Relaxed structures: MgSiAs2

In MgSiAs2, every Mg atom was replaced by Sn or Pb. Each began in the structure of MgSiAs2, and the atoms and the lattice relaxed within its symmetry.

MgSiAs2 (I-42d), relaxed in r2SCAN (VASP):
{"group": "I-42d", "cell": {"a": 5.911, "c": 10.699}, "sites": [["As", "8d", 0.2138, 0.75, 0.625], ["Mg", "4a", 0, 0, 0], ["Si", "4b", 0, 0, 0.5]]}

MgSiAs2 (I-42d), relaxed in mBEEF (VASP):
{"group": "I-42d", "cell": {"a": 5.884, "c": 10.758}, "sites": [["As", "8d", 0.2134, 0.75, 0.625], ["Mg", "4a", 0, 0, 0], ["Si", "4b", 0, 0, 0.5]]}

MgSiAs2 (I-42d), relaxed in LDA (SIESTA):
{"group": "I-42d", "cell": {"a": 5.904, "c": 10.628}, "sites": [["As", "8d", 0.2152, 0.75, 0.625], ["Mg", "4a", 0, 0, 0], ["Si", "4b", 0, 0, 0.5]]}

SnSiAs2 (I-42d), unstable to distortion according to a learned potential, relaxed in mBEEF (VASP):
{"group": "I-42d", "cell": {"a": 6.744, "c": 8.547}, "sites": [["As", "8d", 0.1834, 0.75, 0.625], ["Si", "4b", 0, 0, 0.5], ["Sn", "4a", 0, 0, 0]]}

SnSiAs2 (I-42d), unstable to distortion according to a learned potential, relaxed in LDA (SIESTA):
{"group": "I-42d", "cell": {"a": 6.829, "c": 7.965}, "sites": [["As", "8d", 0.1897, 0.75, 0.625], ["Si", "4b", 0, 0, 0.5], ["Sn", "4a", 0, 0, 0]]}

PbSiAs2 (I-42d), unstable to distortion according to a learned potential, relaxed in mBEEF (VASP):
{"group": "I-42d", "cell": {"a": 6.835, "c": 8.71}, "sites": [["As", "8d", 0.1726, 0.75, 0.625], ["Pb", "4a", 0, 0, 0], ["Si", "4b", 0, 0, 0.5]]}

PbSiAs2 (I-42d), unstable to distortion according to a learned potential, relaxed in LDA (SIESTA):
{"group": "I-42d", "cell": {"a": 6.937, "c": 8.009}, "sites": [["As", "8d", 0.1781, 0.75, 0.625], ["Pb", "4a", 0, 0, 0], ["Si", "4b", 0, 0, 0.5]]}
